La2GaAlO6 (P4/mmm)

The starting structure is that of LaAlO3 (Pm-3m), with half of the Al replaced by Ga in one ordered arrangement.

Method
The geometry is from LDA (VASP, 520 eV cutoff) under symmetry constraints. Single-point runs followed with the hybrid r2SCANh (VASP). Values from the machine-learned potential MACE-MPA-0 follow a separate relaxation.

Computing times, on virtual CPUs of a shared server
Method | k-points | One run
LDA (VASP) | 6×6×3 | 89 s on 1 CPU
r2SCANh (VASP) | 4×4×2 | 6.7 min on 6 CPUs
MACE-MPA-0 | n/a | under 1 s on 1 CPU
One run is the wall time to compute the 10-atom cell from scratch, at fixed geometry with those k-points, plus any analysis of its bands, orbitals and charges, which differs between methods.

A machine-learned potential finds that this structure, once disturbed, distorts and gains at least 30 meV per atom.

Structure
The crystal is tetragonal (P4/mmm). Its primitive cell in POSCAR format:
La2GaAlO6
1.0
3.7887 0 0
0 3.7887 0
0 0 7.5781
O Al Ga La
6 1 1 2
Direct
0.5 0 0
0 0.5 0
0 0 0.2567
0.5 0 0.5
0 0.5 0.5
0 0 0.7433
0 0 0.5
0 0 0
0.5 0.5 0.2525
0.5 0.5 0.7475

Stability
At 0 K, LDA finds no imaginary vibration at the zone centre, though MACE-MPA-0 finds it unstable, with imaginary vibration in a supercell of 40 atoms (down to 196i cm⁻¹).

Properties
Property | Method and value
Band gap (eV) | LDA gives 3.39, r2SCANh gives 4.77
Formation energy (eV/atom) | LDA gives −3.422, MACE-MPA-0 gives −3.117
Volume per atom (Å³) | LDA gives 10.88, MACE-MPA-0 gives 11.54
Bulk modulus (GPa) | MACE-MPA-0 gives 196
Harmonic-mean electron mass (m_e) | LDA gives 0.536

In LDA the gap is indirect; the valence edge is mainly O p; the conduction edge is mainly La d. PBEsol in the program GPAW has no result, as it didn't converge within the allowed steps. r2SCAN in the program GPAW has no result, as it didn't converge within the allowed steps.